Relaxed structures: MgSiO3

Biaxial strain was applied to MgSiO3 in the (010) plane. Positive strain is tensile. The atoms and the rest of the lattice relaxed, so that the only stress is the imposed one.

MgSiO3 (C2/c), relaxed in PBE (VASP):
{"group": "C2/c", "cell": {"a": 9.512, "b": 8.94, "c": 5.057, "beta": 103.01}, "sites": [["Mg", "4e", 0, 0.097, 0.75], ["Mg", "4e", 0, 0.2697, 0.25], ["O", "8f", 0.1205, 0.266, 0.6314], ["O", "8f", 0.121, 0.0918, 0.1414], ["O", "8f", 0.1482, 0.4431, 0.0736], ["Si", "8f", 0.2024, 0.4097, 0.7826]]}

MgSiO3 (C2/c), -1% biaxial strain in the (010) plane, relaxed in PBE (VASP):
{"group": "C2/c", "cell": {"a": 9.417, "b": 9.008, "c": 5.006, "beta": 103.01}, "sites": [["Mg", "4e", 0, 0.0966, 0.75], ["Mg", "4e", 0, 0.2701, 0.25], ["O", "8f", 0.1208, 0.2665, 0.6332], ["O", "8f", 0.1208, 0.0913, 0.1414], ["O", "8f", 0.1465, 0.4424, 0.0791], ["Si", "8f", 0.2013, 0.4098, 0.7855]]}

MgSiO3 (C2/c), -0.5% biaxial strain in the (010) plane, relaxed in PBE (VASP):
{"group": "C2/c", "cell": {"a": 9.465, "b": 8.974, "c": 5.031, "beta": 103.01}, "sites": [["Mg", "4e", 0, 0.0968, 0.75], ["Mg", "4e", 0, 0.27, 0.25], ["O", "8f", 0.1206, 0.2663, 0.6322], ["O", "8f", 0.1209, 0.0916, 0.1413], ["O", "8f", 0.1473, 0.4428, 0.0764], ["Si", "8f", 0.2019, 0.4098, 0.784]]}

MgSiO3 (C2/c), +0.5% biaxial strain in the (010) plane, relaxed in PBE (VASP):
{"group": "C2/c", "cell": {"a": 9.56, "b": 8.908, "c": 5.082, "beta": 103.01}, "sites": [["Mg", "4e", 0, 0.0972, 0.75], ["Mg", "4e", 0, 0.2695, 0.25], ["O", "8f", 0.1204, 0.2658, 0.6305], ["O", "8f", 0.121, 0.0921, 0.1415], ["O", "8f", 0.1491, 0.4435, 0.0708], ["Si", "8f", 0.203, 0.4096, 0.7811]]}

MgSiO3 (C2/c), +1% biaxial strain in the (010) plane, relaxed in PBE (VASP):
{"group": "C2/c", "cell": {"a": 9.607, "b": 8.877, "c": 5.107, "beta": 103.01}, "sites": [["Mg", "4e", 0, 0.0974, 0.75], ["Mg", "4e", 0, 0.2692, 0.25], ["O", "8f", 0.1203, 0.2656, 0.6298], ["O", "8f", 0.1211, 0.0924, 0.1418], ["O", "8f", 0.1501, 0.444, 0.0679], ["Si", "8f", 0.2036, 0.4096, 0.7795]]}

MgSiO3 (C2/c), +1% biaxial strain in the (010) plane, other dimensions held, relaxed in PBE (VASP):
{"group": "C2/c", "cell": {"a": 9.607, "b": 8.94, "c": 5.107, "beta": 103.01}, "sites": [["Mg", "4e", 0, 0.0979, 0.75], ["Mg", "4e", 0, 0.2684, 0.25], ["O", "8f", 0.1202, 0.2664, 0.6302], ["O", "8f", 0.1211, 0.0924, 0.1421], ["O", "8f", 0.1503, 0.4447, 0.0675], ["Si", "8f", 0.2035, 0.4098, 0.7791]]}
